Relaxed structures: FeB4

Films of FeB4 with (001) faces were cut to different thicknesses. Each has the bulk's composition, and bare surfaces. The in-plane lattice was held at the bulk's, and all atoms relaxed.

FeB4 (Pnnm), relaxed in PBEsol (VASP):
{"group": "Pnnm", "cell": {"a": 4.47, "b": 5.265, "c": 2.99}, "sites": [["B", "4g", 0.1613, 0.8736, 0.5], ["B", "4g", 0.2493, 0.6875, 0], ["Fe", "2d", 0, 0.5, 0.5]]}

The (001) surface of FeB4 (Pnnm), 4.5 Å film, relaxed in PBEsol (VASP):
15
Lattice="4.4701 0 0 0 5.2653 0 0 0 15.9902" pbc="T T F"
B 3.831 0.609 6.637
B 1.011 1.005 6.592
B 3.459 4.26 6.592
B 0.639 4.656 6.637
Fe 0 2.633 6.789
Fe 2.235 0 7.995
B 3.283 1.638 7.995
B 1.559 1.983 7.995
B 2.911 3.282 7.995
B 1.187 3.627 7.995
Fe 0 2.633 9.201
B 3.831 0.609 9.353
B 1.011 1.005 9.399
B 3.459 4.26 9.399
B 0.639 4.656 9.353

The (001) surface of FeB4 (Pnnm), 6.0 Å film, spin-polarized, relaxed in PBEsol (VASP):
20
Lattice="4.4701 0 0 0 5.2653 0 0 0 17.4853" pbc="T T F"
B 3.851 0.603 6.607
B 1.027 0.977 6.612
B 3.443 4.288 6.612
B 0.619 4.662 6.607
Fe 0 2.633 6.792
B 3.309 1.633 7.99
B 1.542 1.971 7.976
B 2.928 3.294 7.976
B 1.161 3.632 7.99
Fe 2.235 0 8.098
Fe 0 2.633 9.388
B 3.777 0.661 9.51
B 1.074 1 9.495
B 3.396 4.266 9.495
B 0.693 4.604 9.51
Fe 2.235 0 10.693
B 3.262 1.655 10.873
B 1.616 2.029 10.878
B 2.854 3.236 10.878
B 1.208 3.61 10.873

The (001) surface of FeB4 (Pnnm), 7.5 Å film, spin-polarized, relaxed in PBEsol (VASP):
25
Lattice="4.4701 0 0 0 5.2653 0 0 0 18.9804" pbc="T T F"
B 3.85 0.6 6.61
B 1.015 0.986 6.599
B 3.455 4.279 6.599
B 0.62 4.665 6.61
Fe 0 2.633 6.811
Fe 2.235 0 8.029
B 3.313 1.635 8.002
B 1.546 1.966 7.972
B 2.925 3.3 7.972
B 1.157 3.63 8.002
B 3.727 0.668 9.49
B 1.114 0.982 9.49
Fe 0 2.633 9.49
B 3.356 4.283 9.49
B 0.743 4.597 9.49
Fe 2.235 0 10.951
B 3.313 1.635 10.978
B 1.546 1.966 11.008
B 2.925 3.3 11.008
B 1.157 3.63 10.978
Fe 0 2.633 12.169
B 3.85 0.6 12.37
B 1.015 0.986 12.381
B 3.455 4.279 12.381
B 0.62 4.665 12.37

The (001) surface of FeB4 (Pnnm), 9.0 Å film, spin-polarized, relaxed in PBEsol (VASP):
30
Lattice="4.4701 0 0 0 5.2653 0 0 0 20.4755" pbc="T T F"
B 3.85 0.601 6.599
B 1.021 0.979 6.596
B 3.449 4.286 6.596
B 0.62 4.664 6.599
Fe 0 2.633 6.8
B 3.309 1.633 7.988
B 1.544 1.965 7.962
B 2.926 3.3 7.962
B 1.161 3.632 7.988
Fe 2.235 0 8.06
B 3.727 0.674 9.493
B 1.114 0.982 9.497
Fe 0 2.633 9.451
B 3.356 4.284 9.497
B 0.743 4.591 9.493
Fe 2.235 0 11.025
B 3.349 1.651 10.979
B 1.492 1.958 10.983
B 2.978 3.307 10.983
B 1.121 3.614 10.979
Fe 0 2.633 12.416
B 3.779 0.668 12.514
B 1.074 0.999 12.487
B 3.396 4.266 12.487
B 0.691 4.598 12.514
Fe 2.235 0 13.676
B 3.256 1.653 13.88
B 1.615 2.032 13.876
B 2.855 3.234 13.876
B 1.214 3.612 13.88
